YHfZr (P3m1)

This crystal was modelled from YScZr (P3m1) by replacing Sc by Hf.

Structure relaxed by PBEsol in a DFT program. Relaxed separately: the hybrid HSE06.

Computing times, on virtual CPUs of a shared Intel Xeon server
Method | k-points | One run
PBEsol | 14×14×5 | 52 s on 1 CPU
r2SCAN | 14×14×5 | 1.7 min on 1 CPU
HSE06 | 11×11×4 | 55 s on 4 CPUs
One run is the wall time to compute the 3-atom cell from scratch, at fixed geometry with those k-points, plus any analysis of its bands, orbitals and charges, which differs between methods.

The plasma energy is the unscreened one, from the bands' slopes on the Fermi surface, which was sampled on a fine grid of its own, and not on the k-mesh. It is not the plasmon's energy, which is shifted by transitions between bands. Among metals that have been measured, Drude fits to optical data mostly come within 10% of such values for simple and noble metals. They are up to about 40% lower for transition metals and their compounds, and lower still for strongly correlated ones. The mean over directions is a root mean square. Spin-orbit coupling can matter with Hf: in tests on metals with 5d elements, it lowered the plasma energy by 5% typically and 17% at most. The product ρλ of resistivity and mean free path follows from the Fermi surface alone, which was sampled on a fine grid of its own, and not on the k-mesh. It assumes one mean free path λ for all electrons, and gives neither ρ nor λ by itself. The smaller it is, the less resistivity a thin film's or wire's surfaces add. As a guide to real films it is rough: among metals that have been measured, fits to resistivity against thickness match it for some, and are larger for most, at times tenfold. The mean over directions is a harmonic one. Spin-orbit coupling can matter with Hf: in tests on W and Pt, it raised ρλ by 10 to 25%. HSE06 tends to make a metal's bands too wide and its moments too large, so a GGA is often nearer to measurement.

Formation energy (eV/atom): PBEsol gives 0.138, HSE06 gives 0.201
Volume per atom (Å³): PBEsol gives 24.23, HSE06 gives 25.91
Drude plasma energy (mean over directions), in eV: PBEsol gives 4.34
Resistivity times mean free path, ρλ (mean over directions), in 10⁻¹⁶ Ω m²: PBEsol gives 9.8

It has no band gap in PBEsol, and the states at the Fermi level are mainly Zr d, Hf d and Y d. It has none in HSE06 either.

At 0 K, PBEsol finds no imaginary vibration in a supercell of 150 atoms, though r2SCAN in a DFT program finds an imaginary vibration in a supercell of 432 atoms, which may only come from too few k-points. In PBEsol it is unstable against its elements.

The crystal is trigonal (P3m1). Its primitive cell in extended XYZ format, in Å:
3
Lattice="3.2347 0 0 -1.6173 2.8013 0 0 0 8.0229" pbc="T T T"
Hf 0 1.868 2.855
Y 0 0 0.089
Zr 1.617 0.934 5.295